Relaxed structures: Y2ScInN4

Films of Y2ScInN4 with (11-20) faces were cut to different thicknesses. Each has the bulk's composition, and bare surfaces. The in-plane lattice was held at the bulk's, and all atoms relaxed.

The (11-20) surface of Y2ScInN4 (R-3m), 5.0 Å film, relaxed in PBEsol (VASP):
24
Lattice="10.8965 0.0002 0 -1.0327 5.7174 0 0 0 16.3544" pbc="T T F"
In 5.448 0 6.503
Y 2.367 1.205 6.486
N 6.254 1.925 6.543
N 3.61 3.793 6.543
Y 7.497 4.513 6.486
N 9.53 0.85 6.639
N 0.334 4.868 6.639
Sc -0.516 2.859 6.738
Sc 0 0 8.177
N 3.624 0.803 8.177
Y 7.835 1.478 8.177
N 0.949 2.089 8.177
In 4.932 2.859 8.177
N 8.914 3.629 8.177
Y 2.029 4.239 8.177
N 6.24 4.915 8.177
Sc -0.516 2.859 9.616
N 9.53 0.85 9.715
N 0.334 4.868 9.715
N 6.254 1.925 9.811
N 3.61 3.793 9.811
In 5.448 0 9.852
Y 2.367 1.205 9.869
Y 7.497 4.513 9.869

The (11-20) surface of Y2ScInN4 (R-3m), 6.7 Å film, relaxed in PBEsol (VASP):
32
Lattice="10.8965 0.0002 0 -1.0327 5.7174 0 0 0 18.0317" pbc="T T F"
Y 2.451 1.401 6.492
N 6.4 2.052 6.491
N 3.464 3.666 6.491
Y 7.413 4.316 6.492
In 5.448 0 6.639
N 9.494 0.78 6.721
N 0.37 4.938 6.721
Sc -0.516 2.859 6.798
In 4.932 2.859 7.886
Sc 0 0 8.003
N 0.983 2.114 8.012
N 8.881 3.604 8.012
N 3.882 0.793 8.053
Y 7.874 1.41 8.11
Y 1.99 4.307 8.11
N 5.982 4.924 8.053
Y 2.506 1.448 9.922
Y 7.358 4.269 9.922
N 9.397 0.745 10.019
N 6.498 2.065 9.979
Sc -0.516 2.859 10.029
N 3.366 3.652 9.979
N 0.467 4.973 10.019
In 5.448 0 10.146
Sc 0 0 11.234
N 0.886 2.079 11.311
N 8.978 3.638 11.311
In 4.932 2.859 11.393
N 3.98 0.807 11.54
Y 7.929 1.458 11.54
Y 1.935 4.26 11.54
N 5.883 4.91 11.54

The (11-20) surface of Y2ScInN4 (R-3m), 8.4 Å film, relaxed in PBEsol (VASP):
40
Lattice="10.8965 0.0002 0 -1.0327 5.7174 0 0 0 19.7089" pbc="T T F"
Y 2.469 1.513 6.508
N 6.379 2.084 6.51
N 3.485 3.634 6.51
Y 7.395 4.205 6.508
In 5.448 0 6.596
N 9.562 0.866 6.686
N 0.302 4.852 6.686
Sc -0.516 2.859 6.794
Sc 0 0 8.114
N 3.855 0.784 8.069
Y 7.931 1.364 8.111
N 0.973 2.145 8.143
In 4.932 2.859 8.065
N 8.891 3.572 8.143
Y 1.933 4.354 8.111
N 6.008 4.934 8.069
In 5.448 0 9.854
N 9.467 0.738 9.854
Y 2.47 1.465 9.854
N 6.336 2.068 9.854
Sc -0.516 2.859 9.854
N 3.528 3.65 9.854
Y 7.394 4.253 9.854
N 0.397 4.979 9.854
Sc 0 0 11.595
N 3.855 0.784 11.64
Y 7.931 1.364 11.598
N 0.973 2.145 11.566
In 4.932 2.859 11.644
N 8.891 3.572 11.566
Y 1.933 4.354 11.598
N 6.008 4.934 11.64
Sc -0.516 2.859 12.915
N 9.562 0.866 13.023
N 0.302 4.852 13.023
In 5.448 0 13.113
Y 2.469 1.513 13.201
N 6.379 2.084 13.198
N 3.485 3.634 13.198
Y 7.395 4.205 13.201
